Relaxed structures: WN

Films of WN with (11-20) faces were cut to different thicknesses. Each has the bulk's composition, and bare surfaces. The in-plane lattice was held at the bulk's, and all atoms relaxed.

The (11-20) surface of WN (P-6m2), 5.7 Å film, relaxed in r2SCAN (VASP):
8
Lattice="2.9002 0 0 0 4.9479 0 0 0 17.2671" pbc="T T F"
N 0 4.067 6.569
W 1.45 2.568 6.669
W 1.45 4.94 7.839
N 0 1.62 7.909
W 1.45 2.466 9.428
N 0 4.094 9.358
W 1.45 0.094 10.598
N 0 1.593 10.698

The (11-20) surface of WN (P-6m2), 7.1 Å film, relaxed in r2SCAN (VASP):
10
Lattice="2.9002 0 0 0 4.9479 0 0 0 18.6894" pbc="T T F"
W 1.45 2.586 6.639
N 0 4.11 6.552
W 1.45 4.921 7.835
N 0 1.611 7.905
W 1.45 2.417 9.345
N 0 4.113 9.345
N 0 1.611 10.785
W 1.45 4.921 10.854
W 1.45 2.586 12.05
N 0 4.11 12.138

The (11-20) surface of WN (P-6m2), 8.5 Å film, relaxed in r2SCAN (VASP):
12
Lattice="2.9002 0 0 0 4.9479 0 0 0 20.1118" pbc="T T F"
N 0 4.124 6.544
W 1.45 2.591 6.658
W 1.45 4.921 7.818
N 0 1.604 7.892
W 1.45 2.442 9.34
N 0 4.11 9.357
N 0 1.636 10.755
W 1.45 4.916 10.772
N 0 4.078 12.22
W 1.45 2.447 12.294
W 1.45 0.117 13.454
N 0 1.65 13.568

The (11-20) surface of WN (P-6m2), 10.0 Å film, relaxed in r2SCAN (VASP):
14
Lattice="2.9002 0 0 0 4.9479 0 0 0 21.5342" pbc="T T F"
N 0 4.114 6.546
W 1.45 2.59 6.651
W 1.45 4.92 7.834
N 0 1.597 7.888
W 1.45 2.464 9.298
N 0 4.12 9.349
N 0 1.64 10.767
W 1.45 4.932 10.767
W 1.45 2.464 12.236
N 0 4.12 12.185
N 0 1.597 13.646
W 1.45 4.92 13.701
W 1.45 2.59 14.883
N 0 4.114 14.988

The (11-20) surface of WN (P-6m2), 10.0 Å film, relaxed in LDA (VASP):
14
Lattice="2.8626 0 0 0 4.9057 0 0 0 21.5342" pbc="T T F"
N 0 4.071 6.589
W 1.431 2.567 6.695
N 0 1.579 7.914
W 1.431 4.874 7.87
W 1.431 2.447 9.317
N 0 4.089 9.361
N 0 1.632 10.767
W 1.431 4.898 10.767
W 1.431 2.447 12.217
N 0 4.089 12.173
N 0 1.579 13.62
W 1.431 4.874 13.665
W 1.431 2.567 14.839
N 0 4.071 14.945
